Trigonal SrNb2O6 from first principles

The starting structure is a calculated one from the Alexandria database (agm003497179).

We optimised the atoms and lattice with plane-wave HSE06 in VASP, keeping the symmetry. We then ran mBJ (VASP) on the result. For comparison we relaxed it with r2SCAN (VASP) and the machine-learned potential SevenNet-0.

Computing times, on virtual CPUs of a shared AMD EPYC server
Method | k-points | One run
HSE06 (VASP) | 3×3×3 | 5.5 min on 12 CPUs
r2SCAN (VASP) | 6×6×5 | 3.4 min on 1 CPU
mBJ (VASP) | 6×6×5 | 8.8 min on 1 CPU
DD-r2SCANH (VASP) | 3×3×3 | 6 min on 6 CPUs
HSE06+BSE (VASP) | 5×5×4 | 6.2 min on 16 CPUs
SevenNet-0 | n/a | under 1 s on 1 CPU
One run is the wall time to compute the 9-atom cell from scratch, at fixed geometry with those k-points, plus any analysis of its bands, orbitals and charges, which differs between methods. One run of DD-r2SCANH (VASP) leaves out the run for its permittivity. Semilocal runs correct the energies, forces and stresses of HSE06 (VASP) for a coarse k-mesh, and a single run's time leaves them out. The time of a method with +BSE in its name includes its semilocal bands and screening, but not the run whose gap it borrows.

A machine-learned potential finds that this structure, once disturbed, distorts and gains at least 9 meV per atom. The HSE06 k-mesh is coarse, which can put its gap about 0.05 eV off.

Property | Method and value
Band gap (eV) | HSE06 gives 5.39, r2SCAN gives 4.21, mBJ gives 4.62
Formation energy (eV/atom) | HSE06 gives −3.017, r2SCAN gives −3.151, SevenNet-0 gives −2.786
Volume per atom (Å³) | HSE06 gives 14.38, r2SCAN gives 14.42, SevenNet-0 gives 14.93
Bulk modulus (GPa) | SevenNet-0 gives 86
Shear modulus (GPa) | SevenNet-0 gives 34
Debye temperature from elasticity (K) | SevenNet-0 gives 372
Highest TO phonon at Γ (cm⁻¹) | SevenNet-0 gives 708

In HSE06 the valence edge is mainly O p. Excitons were added by the Bethe-Salpeter equation (HSE06+BSE, in VASP), on PBEsol bands moved rigidly to the gap of HSE06. In tests, such excitons' binding energies lay up to 35% above those of published calculations. The ions are held still. In a polar crystal their screening weakens the real binding, at times severalfold if it is well under 1 eV. The equation's k-mesh and limited bands can put its refractive index 5% off, or 10% near the absorption edge. HSE06's gap is often 1 to 3 eV too narrow in a wide-gap crystal, and about 1 eV in a thin film, which puts the excitons too low by as much, and an index up to 15% too high. In HSE06+BSE, the lowest direct exciton's binding energy is 1.01 eV, the lowest bright exciton's energy is 4.44 eV and the mean refractive index at 589 nm is 2.21. The binding energy counts from the smallest direct gap, and that exciton is dark or weak.

At 0 K, PBEsol in the program VASP finds it unstable, with imaginary vibration at the zone centre (down to 93i cm⁻¹).

{"space_group": "P-31m (No. 162)", "abc_angstrom": [5.291, 5.291, 5.337], "angles": [90, 90, 120], "sites": [["O", "6k", 0, 0.3828, 0.2958], ["Sr", "1a", 0, 0, 0], ["Nb", "2d", 0.3333, 0.6667, 0.5]]}

Sr has 6 O at 2.57 Å; Nb has 6 O at 1.98 Å.